Relaxed structures: AgAuCu3In

The Ag and In atoms of AgAuCu3In were arranged in different patterns on the sites that they share. All patterns used one cell of 12 atoms with 4 of these sites, and the atoms and the lattice relaxed.

AgAuCu3In (P3m1), relaxed in r2SCAN+D3(BJ)-ATM+SOC:
{"group": "P3m1", "cell": {"a": 4.375, "c": 5.351}, "sites": [["Ag", "1a", 0, 0, 0.8352], ["Au", "1c", "2/3", "1/3", 0.4977], ["Cu", "1a", 0, 0, 0.342], ["Cu", "1b", "1/3", "2/3", 0.6675], ["Cu", "1c", "2/3", "1/3", 0.9903], ["In", "1b", "1/3", "2/3", 0.1673]]}

AgAuCu3In (P-3m1), P-3m1 order with 100% unlike pairs, unstable to distortion according to a learned potential, relaxed in PBEsol:
{"group": "P-3m1", "cell": {"a": 4.361, "c": 10.69}, "sites": [["Ag", "2d", "1/3", "2/3", 0.8349], ["Au", "1a", 0, 0, 0], ["Au", "1b", 0, 0, 0.5], ["Cu", "2c", 0, 0, 0.2467], ["Cu", "2d", "1/3", "2/3", 0.0792], ["Cu", "2d", "1/3", "2/3", 0.5824], ["In", "2d", "1/3", "2/3", 0.3295]]}

AgAuCu3In (P-3m1), P-3m1 order with 100% unlike pairs, unstable to distortion according to a learned potential, relaxed in r2SCAN+D3(BJ)-ATM+SOC:
{"group": "P-3m1", "cell": {"a": 4.372, "c": 10.712}, "sites": [["Ag", "2d", "1/3", "2/3", 0.8348], ["Au", "1a", 0, 0, 0], ["Au", "1b", 0, 0, 0.5], ["Cu", "2c", 0, 0, 0.2471], ["Cu", "2d", "1/3", "2/3", 0.0794], ["Cu", "2d", "1/3", "2/3", 0.5825], ["In", "2d", "1/3", "2/3", 0.3301]]}

AgAuCu3In (P-3m1), P-3m1 order with 0% unlike pairs, unstable to distortion according to a learned potential, relaxed in r2SCAN:
{"group": "P-3m1", "cell": {"a": 4.393, "c": 10.797}, "sites": [["Ag", "2d", "1/3", "2/3", 0.082], ["Au", "2c", 0, 0, 0.2443], ["Cu", "1a", 0, 0, 0], ["Cu", "1b", 0, 0, 0.5], ["Cu", "2d", "1/3", "2/3", 0.3298], ["Cu", "2d", "1/3", "2/3", 0.8398], ["In", "2d", "1/3", "2/3", 0.5928]]}

AgAuCu3In (P-3m1), P-3m1 order with 0% unlike pairs, unstable to distortion according to a learned potential, relaxed in PBEsol:
{"group": "P-3m1", "cell": {"a": 4.363, "c": 10.722}, "sites": [["Ag", "2d", "1/3", "2/3", 0.0825], ["Au", "2c", 0, 0, 0.2444], ["Cu", "1a", 0, 0, 0], ["Cu", "1b", 0, 0, 0.5], ["Cu", "2d", "1/3", "2/3", 0.3298], ["Cu", "2d", "1/3", "2/3", 0.8405], ["In", "2d", "1/3", "2/3", 0.5932]]}

AgAuCu3In (P-3m1), P-3m1 order with 0% unlike pairs, unstable to distortion according to a learned potential, relaxed in r2SCAN+D3(BJ)-ATM+SOC:
{"group": "P-3m1", "cell": {"a": 4.374, "c": 10.748}, "sites": [["Ag", "2d", "1/3", "2/3", 0.0822], ["Au", "2c", 0, 0, 0.2446], ["Cu", "1a", 0, 0, 0], ["Cu", "1b", 0, 0, 0.5], ["Cu", "2d", "1/3", "2/3", 0.33], ["Cu", "2d", "1/3", "2/3", 0.8399], ["In", "2d", "1/3", "2/3", 0.5929]]}
